Relaxed structures: TaNb3AsP3

Films of TaNb3AsP3 with (010) faces were cut to different thicknesses. Each has the bulk's composition, and bare surfaces. Indices refer to the conventional cell of the ordered crystal (Cm). The in-plane lattice was held at the bulk's, and all atoms relaxed.

The (010) surface of TaNb3AsP3 (Cm), 5.0 Å film, relaxed in PBEsol (GPAW):
24
Lattice="11.8507 -0.0008 0 -1.8842 6.4144 0 0 0 16.3519" pbc="T T F"
As 3.518 1.015 6.411
Ta 8.353 2.438 6.533
P 6.101 3.475 6.509
Nb 7.217 5.688 6.532
P 6.937 0.402 6.55
Nb 11.119 1.615 6.593
Nb 10.403 4.644 6.55
P 2.821 4.301 7.006
P 0.661 0.183 8.176
P 9.459 1.031 8.176
Nb 5.501 1.664 8.176
Nb 2.129 2.256 8.176
P -0.164 3.388 8.176
As 8.57 4.338 8.176
Nb 4.887 4.902 8.176
Ta 1.109 5.604 8.176
P 2.821 4.301 9.346
P 6.937 0.402 9.802
Nb 11.119 1.615 9.759
Ta 8.353 2.438 9.819
P 6.101 3.475 9.843
Nb 10.403 4.644 9.801
Nb 7.217 5.688 9.82
As 3.518 1.015 9.941

The (010) surface of TaNb3AsP3 (Cm), 6.7 Å film, relaxed in PBEsol (GPAW):
32
Lattice="11.8507 -0.0008 0 -1.8842 6.4144 0 0 0 18.0279" pbc="T T F"
As 3.679 1.066 6.238
P 2.739 4.308 6.398
P 7.027 0.318 6.48
P 6.158 3.56 6.525
Ta 8.324 2.386 6.748
Nb 10.294 4.73 6.72
Nb 7.342 5.709 6.712
Nb 11.119 1.552 6.768
Nb 5.513 1.633 7.967
Nb 2.165 2.429 7.951
Nb 4.531 4.8 8.001
Ta 1.236 5.54 7.97
P 0.796 0.235 8.19
P -0.165 3.431 8.256
P 9.499 1.036 8.449
As 8.569 4.281 8.44
As 3.586 1.074 9.588
P 2.632 4.243 9.579
P 6.703 0.224 9.772
P 5.78 3.442 9.838
Nb -0.452 1.594 10.027
Ta 8.103 2.332 10.058
Nb -1.355 4.841 10.061
Nb 7.148 5.636 10.077
Nb 5.31 1.523 11.308
Nb 2.359 2.502 11.316
Nb 4.251 4.76 11.26
Ta 1.457 5.593 11.28
P 1.175 0.353 11.503
P 0.16 3.526 11.548
P 9.606 1.101 11.63
As 8.662 4.272 11.79

The (010) surface of TaNb3AsP3 (Cm), 8.4 Å film, relaxed in PBEsol (GPAW):
40
Lattice="11.8507 -0.0008 0 -1.8842 6.4144 0 0 0 19.7039" pbc="T T F"
As 3.648 1.055 6.34
P 6.953 0.324 6.547
P 2.72 4.29 6.545
Nb 11.147 1.655 6.643
Ta 8.302 2.392 6.611
P 6.096 3.54 6.574
Nb 10.428 4.624 6.6
Nb 7.248 5.702 6.569
P 0.873 0.254 8.052
Nb 5.464 1.628 8.076
Nb 2.237 2.437 8.141
Nb 4.522 4.807 8.122
P -0.072 3.438 8.244
As 8.596 4.305 8.237
Ta 1.31 5.555 8.152
P 9.513 1.048 8.265
P 6.716 0.252 9.852
As 3.621 1.073 9.852
Nb 11.381 1.543 9.852
Ta 8.087 2.336 9.852
P 5.825 3.454 9.852
P 2.691 4.257 9.852
Nb -1.35 4.873 9.852
Nb 7.122 5.639 9.852
P 9.513 1.048 11.439
P -0.072 3.438 11.46
As 8.596 4.305 11.467
Nb 5.464 1.628 11.628
Nb 2.237 2.437 11.563
Nb 4.522 4.807 11.582
Ta 1.31 5.555 11.552
P 0.873 0.254 11.652
Nb 11.147 1.655 13.061
Ta 8.302 2.392 13.093
P 6.096 3.54 13.13
Nb 10.428 4.624 13.104
Nb 7.248 5.702 13.135
P 6.953 0.324 13.157
P 2.72 4.29 13.159
As 3.648 1.055 13.364
